Crystal record: V3CB2 (Amm2)

V3CB2 was built from Ta3CN2 (Amm2; itself made from TaN by substitution) by replacing N by B, then replacing Ta by V.

We optimised the atoms and lattice with plane-wave r2SCAN in VASP, keeping the symmetry. For comparison we relaxed it with PBEsol (Quantum ESPRESSO), the machine-learned potential PET-OMAD-S and optB88-vdW (VASP).

Computing times, on virtual CPUs of a shared Intel Xeon server
Method | k-points | One run
r2SCAN (VASP) | 5×7×7 | not given
PBEsol (Quantum ESPRESSO) | 5×7×7 | 1.7 min on 6 CPUs
optB88-vdW (VASP) | 5×7×7 | not given
PET-OMAD-S | n/a | under 1 s on 1 CPU
One run is the wall time to compute the 12-atom cell from scratch, at fixed geometry with those k-points, plus any analysis of its bands, orbitals and charges, which differs between methods.

The formation energy's elemental references include diamond-cubic C. The density of states is a broadened average over interpolated bands, and can be 20% or more from the value at the Fermi level itself.

The crystal is orthorhombic (Amm2). Its primitive cell in extended XYZ format, in Å:
12
Lattice="6.1711 0 0 0 3.6676 2.5851 0 -3.6676 2.5851" pbc="T T T"
C 3.086 1.415 1.375
C 3.086 -1.415 1.375
B 0 1.478 1.426
B 0 0 2.232
B 0 -1.478 1.426
B 3.086 0 2.044
V 0 0 4.75
V 1.589 -1.336 2.866
V 1.589 1.336 2.866
V 3.086 0 4.928
V 4.582 -1.336 2.866
V 4.582 1.336 2.866

At 0 K, PET-OMAD-S finds no imaginary vibration in a supercell of 48 atoms.

Formation energy (eV/atom): r2SCAN gives −0.357, PBEsol gives −0.332, PET-OMAD-S gives −0.373, optB88-vdW gives −0.310
Volume per atom (Å³): r2SCAN gives 9.75, PBEsol gives 9.54, PET-OMAD-S gives 9.52, optB88-vdW gives 9.85
Bulk modulus (GPa): PET-OMAD-S gives 245
Density of states within 0.4 eV of E_F (states/eV per atom): r2SCAN gives 0.55, PBEsol gives 0.58, optB88-vdW gives 0.62

It has no band gap in r2SCAN, and the states at the Fermi level are mainly V d.